Relaxed structures: ZrTiTe4

In ZrTiTe4, one Ti atom in 4 was replaced by Mg or Ru. All runs used one cell of 24 atoms, in which the atoms and the lattice relaxed.

ZrTiTe4 (P2/m), relaxed in optPBE-vdW (VASP):
{"group": "P2/m", "cell": {"a": 6.785, "b": 3.918, "c": 6.789, "beta": 90.04}, "sites": [["Te", "2m", 0.3433, 0, 0.7457], ["Te", "2n", 0.1765, 0.5, 0.2635], ["Ti", "1e", 0.5, 0.5, 0], ["Zr", "1a", 0, 0, 0]]}

Mg substituting for Ti in ZrTiTe4 (P2/m), 1 in 4, relaxed in r2SCAN+rVV10 (our DFT code):
{"group": "C2/m", "cell": {"a": 13.206, "b": 15.752, "c": 9.45, "beta": 134.06}, "sites": [["Mg", "2c", 0, 0, 0.5], ["Te", "4i", 0.1944, 0.5, 0.1611], ["Te", "4i", 0.2062, 0, 0.1772], ["Te", "8j", 0.0484, 0.1323, 0.3348], ["Te", "8j", 0.0494, 0.3757, 0.3456], ["Te", "8j", 0.2076, 0.2502, 0.1789], ["Ti", "2d", 0, 0.5, 0.5], ["Ti", "4h", 0, 0.2499, 0.5], ["Zr", "8j", 0.2474, 0.1243, 0.9946]]}

Mg substituting for Ti in ZrTiTe4 (P2/m), 1 in 4, relaxed in rVV10 (our DFT code):
{"group": "C2/m", "cell": {"a": 13.25, "b": 15.919, "c": 9.519, "beta": 133.85}, "sites": [["Mg", "2c", 0, 0, 0.5], ["Te", "4i", 0.1929, 0.5, 0.1608], ["Te", "4i", 0.2044, 0, 0.1767], ["Te", "8j", 0.0496, 0.1322, 0.3347], ["Te", "8j", 0.0509, 0.3758, 0.3455], ["Te", "8j", 0.2059, 0.2503, 0.1785], ["Ti", "2d", 0, 0.5, 0.5], ["Ti", "4h", 0, 0.2505, 0.5], ["Zr", "8j", 0.2473, 0.1244, 0.9947]]}

Mg substituting for Ti in ZrTiTe4 (P2/m), 1 in 4, relaxed in optPBE-vdW (VASP):
{"group": "C2/m", "cell": {"a": 13.51, "b": 15.864, "c": 9.594, "beta": 134.52}, "sites": [["Mg", "2c", 0, 0, 0.5], ["Te", "4i", 0.1946, 0.5, 0.1599], ["Te", "4i", 0.2071, 0, 0.1761], ["Te", "8j", 0.047, 0.1324, 0.3342], ["Te", "8j", 0.0485, 0.3758, 0.3455], ["Te", "8j", 0.2085, 0.2501, 0.1783], ["Ti", "2d", 0, 0.5, 0.5], ["Ti", "4h", 0, 0.2504, 0.5], ["Zr", "8j", 0.2473, 0.1243, 0.994]]}

Ru substituting for Ti in ZrTiTe4 (P2/m), 1 in 4, relaxed in r2SCAN+rVV10 (our DFT code):
{"group": "C2/m", "cell": {"a": 13.221, "b": 15.411, "c": 9.394, "beta": 134.34}, "sites": [["Ru", "2a", 0, 0, 0], ["Te", "4i", 0.2043, 0, 0.7367], ["Te", "4i", 0.2078, 0.5, 0.7264], ["Te", "8j", 0.0459, 0.3752, 0.2515], ["Te", "8j", 0.0546, 0.1232, 0.2583], ["Te", "8j", 0.2062, 0.2479, 0.7355], ["Ti", "2b", 0, 0.5, 0], ["Ti", "4g", 0, 0.2498, 0], ["Zr", "8j", 0.241, 0.1222, 0.0026]]}

Ru substituting for Ti in ZrTiTe4 (P2/m), 1 in 4, relaxed in rVV10 (our DFT code):
{"group": "C2/m", "cell": {"a": 13.38, "b": 15.598, "c": 9.451, "beta": 134.66}, "sites": [["Ru", "2a", 0, 0, 0], ["Te", "4i", 0.2026, 0, 0.7336], ["Te", "4i", 0.2044, 0.5, 0.7215], ["Te", "8j", 0.047, 0.3751, 0.2539], ["Te", "8j", 0.0565, 0.1238, 0.2633], ["Te", "8j", 0.2042, 0.2481, 0.7322], ["Ti", "2b", 0, 0.5, 0], ["Ti", "4g", 0, 0.2497, 0], ["Zr", "8j", 0.2403, 0.1221, 0.0024]]}

Ru substituting for Ti in ZrTiTe4 (P2/m), 1 in 4, relaxed in optPBE-vdW (VASP):
{"group": "C2/m", "cell": {"a": 13.304, "b": 15.516, "c": 9.543, "beta": 133.81}, "sites": [["Ru", "2a", 0, 0, 0], ["Te", "4i", 0.2055, 0, 0.74], ["Te", "4i", 0.2081, 0.5, 0.7275], ["Te", "8j", 0.0445, 0.3753, 0.2491], ["Te", "8j", 0.0537, 0.1236, 0.2569], ["Te", "8j", 0.2072, 0.2476, 0.7386], ["Ti", "2b", 0, 0.5, 0], ["Ti", "4g", 0, 0.2502, 0], ["Zr", "8j", 0.2401, 0.1219, 0.0031]]}
